Relaxed structures: Ta4FeCo

One point defect at a time was put into Ta4FeCo: Ta-on-Fe antisite; Co vacancy; H interstitial. The perfect cell has 24 atoms. Its lattice was held, and the atoms relaxed.

A neutral Ta-on-Fe antisite in Ta4FeCo (I422), 24-atom cell, relaxed in r2SCAN:
{"group": "I422", "cell": {"a": 8.546, "c": 10.107}, "sites": [["Co", "4c", 0, 0.5, 0], ["Co", "4e", 0, 0, 0.2538], ["Fe", "2b", 0, 0, 0.5], ["Fe", "4d", 0, 0.5, 0.25], ["Ta", "2a", 0, 0, 0], ["Ta", "16k", 0.0857, 0.2642, 0.1299], ["Ta", "16k", 0.09, 0.246, 0.6234]]}

A neutral Ta-on-Fe antisite in Ta4FeCo (I422), 24-atom cell, relaxed in PBEsol:
{"group": "I422", "cell": {"a": 8.523, "c": 9.996}, "sites": [["Co", "4c", 0, 0.5, 0], ["Co", "4e", 0, 0, 0.2534], ["Fe", "2b", 0, 0, 0.5], ["Fe", "4d", 0, 0.5, 0.25], ["Ta", "2a", 0, 0, 0], ["Ta", "16k", 0.087, 0.2629, 0.13], ["Ta", "16k", 0.09, 0.2468, 0.6235]]}

A neutral Co vacancy in Ta4FeCo (I422), 24-atom cell, relaxed in r2SCAN:
{"group": "I422", "cell": {"a": 8.546, "c": 10.107}, "sites": [["Co", "2b", 0, 0, 0.5], ["Co", "4d", 0, 0.5, 0.25], ["Fe", "4c", 0, 0.5, 0], ["Fe", "4e", 0, 0, 0.2476], ["Ta", "16k", 0.0859, 0.2487, 0.8747], ["Ta", "16k", 0.0874, 0.2509, 0.3756]]}

A neutral Co vacancy in Ta4FeCo (I422), 24-atom cell, relaxed in PBEsol:
{"group": "I422", "cell": {"a": 8.523, "c": 9.996}, "sites": [["Co", "2b", 0, 0, 0.5], ["Co", "4d", 0, 0.5, 0.25], ["Fe", "4c", 0, 0.5, 0], ["Fe", "4e", 0, 0, 0.25], ["Ta", "16k", 0.0854, 0.2466, 0.875], ["Ta", "16k", 0.0886, 0.2516, 0.376]]}

A neutral H interstitial in Ta4FeCo (I422), 24-atom cell, relaxed in r2SCAN:
25
Lattice="0 -6.0427 -5.0533 -6.0427 0 5.0533 -6.0427 0 -5.0533" pbc="T T T"
Ta -8.083 -5.054 -6.307
Ta -5.053 -4.019 -6.288
Ta -10.026 -5.089 -3.822
Ta -4.003 -5.06 -3.778
Ta -7.029 -4.018 -3.792
Ta -1.035 -3.999 -3.794
Ta -5.047 -2.042 -3.793
Ta -8.088 -0.978 -3.782
H -11.318 -3.779 -3.169
Fe -9.002 -2.995 -2.511
Fe -3.025 -3.021 -2.524
Co -6.055 -0.03 -2.518
Ta -8.084 -5.053 -1.274
Ta -5.049 -4.015 -1.265
Ta -7.022 -2.044 -1.274
Ta -10.054 -0.991 -1.252
Ta -4.012 -0.98 -1.277
Ta -0.986 -2.033 -1.241
Co -9.06 -3.022 0.001
Co -3.022 -3.015 -0.002
Fe -6.051 -0.004 -0.001
Fe -0.006 -0.013 -0.008
Ta -5.064 -1.978 1.253
Ta -8.063 -1.001 1.263
Co -6.047 0 2.529

A neutral H interstitial in Ta4FeCo (I422), 24-atom cell, relaxed in PBEsol:
25
Lattice="0 -6.0266 -4.998 -6.0266 0 4.998 -6.0266 0 -4.998" pbc="T T T"
Ta -8.064 -5.048 -6.239
Ta -5.042 -4.005 -6.212
Co -3.014 -3.013 -4.998
Ta -9.991 -5.081 -3.781
Ta -1.031 -3.985 -3.755
Ta -3.987 -5.052 -3.734
Ta -7.008 -3.999 -3.748
Ta -5.042 -2.038 -3.75
Ta -8.069 -0.971 -3.744
H -11.28 -3.779 -3.137
Fe -8.997 -2.995 -2.487
Fe -3.014 -3.01 -2.496
Co -6.036 -0.022 -2.493
Ta -8.066 -5.046 -1.257
Ta -5.043 -3.997 -1.251
Ta -7.001 -2.041 -1.261
Ta -3.996 -0.974 -1.262
Ta -0.978 -2.034 -1.228
Ta -10.019 -0.982 -1.241
Co -3.016 -3.009 -0.002
Fe -6.033 -0.001 -0.001
Fe -0.005 -0.008 -0.006
Ta -5.052 -1.975 1.237
Ta -8.043 -0.996 1.25
Co -6.031 0 2.504
